Relaxed structures: Zr2TiCN2

Shear strain was applied to Zr2TiCN2 between [0001] and [1-100]. The strain is the decrease of the right angle between them, in hundredths of a radian. Only the atoms relaxed in the strained cells.

Zr2TiCN2 (P3m1), +1.2% shear strain between [0001] and [1-100], relaxed in r2SCAN (VASP):
{"group": "Cm", "cell": {"a": 5.554, "b": 3.207, "c": 7.783, "beta": 90.69}, "sites": [["C", "2a", 0.0005, 0, 0.0143], ["N", "2a", 0.1666, 0.5, 0.6601], ["N", "2a", 0.3326, 0, 0.3276], ["Ti", "2a", 0.1678, 0.5, 0.1638], ["Zr", "2a", 0.3328, 0, 0.8436], ["Zr", "2a", 0.4996, 0.5, 0.4906]]}

Zr2TiCN2 (P3m1), +1.2% shear strain between [0001] and [1-100], relaxed in PBEsol (VASP):
{"group": "Cm", "cell": {"a": 5.511, "b": 3.182, "c": 7.719, "beta": 90.69}, "sites": [["C", "2a", 0.0005, 0, 0.0148], ["N", "2a", 0.1666, 0.5, 0.6612], ["N", "2a", 0.3327, 0, 0.3254], ["Ti", "2a", 0.1677, 0.5, 0.1653], ["Zr", "2a", 0.3329, 0, 0.8427], ["Zr", "2a", 0.4996, 0.5, 0.4905]]}

Zr2TiCN2 (P3m1), +2.4% shear strain between [0001] and [1-100], relaxed in r2SCAN (VASP):
{"group": "Cm", "cell": {"a": 5.555, "b": 3.207, "c": 7.783, "beta": 91.38}, "sites": [["C", "2a", 0.0011, 0, 0.0143], ["N", "2a", 0.1666, 0.5, 0.66], ["N", "2a", 0.3319, 0, 0.3277], ["Ti", "2a", 0.1689, 0.5, 0.1637], ["Zr", "2a", 0.3323, 0, 0.8436], ["Zr", "2a", 0.4992, 0.5, 0.4906]]}

Zr2TiCN2 (P3m1), +2.4% shear strain between [0001] and [1-100], relaxed in PBEsol (VASP):
{"group": "Cm", "cell": {"a": 5.511, "b": 3.182, "c": 7.719, "beta": 91.38}, "sites": [["C", "2a", 0.001, 0, 0.0148], ["N", "2a", 0.1665, 0.5, 0.6612], ["N", "2a", 0.3321, 0, 0.3255], ["Ti", "2a", 0.1687, 0.5, 0.1653], ["Zr", "2a", 0.3325, 0, 0.8427], ["Zr", "2a", 0.4993, 0.5, 0.4905]]}

Zr2TiCN2 (P3m1), +3.6% shear strain between [0001] and [1-100], relaxed in r2SCAN (VASP):
{"group": "Cm", "cell": {"a": 5.555, "b": 3.207, "c": 7.784, "beta": 92.06}, "sites": [["C", "2a", 0.0016, 0, 0.0143], ["N", "2a", 0.1665, 0.5, 0.66], ["N", "2a", 0.3312, 0, 0.3278], ["Ti", "2a", 0.1701, 0.5, 0.1636], ["Zr", "2a", 0.3318, 0, 0.8437], ["Zr", "2a", 0.4989, 0.5, 0.4906]]}

Zr2TiCN2 (P3m1), +3.6% shear strain between [0001] and [1-100], relaxed in PBEsol (VASP):
{"group": "Cm", "cell": {"a": 5.512, "b": 3.182, "c": 7.72, "beta": 92.06}, "sites": [["C", "2a", 0.0015, 0, 0.0148], ["N", "2a", 0.1664, 0.5, 0.6612], ["N", "2a", 0.3315, 0, 0.3255], ["Ti", "2a", 0.1697, 0.5, 0.1652], ["Zr", "2a", 0.332, 0, 0.8428], ["Zr", "2a", 0.499, 0.5, 0.4905]]}
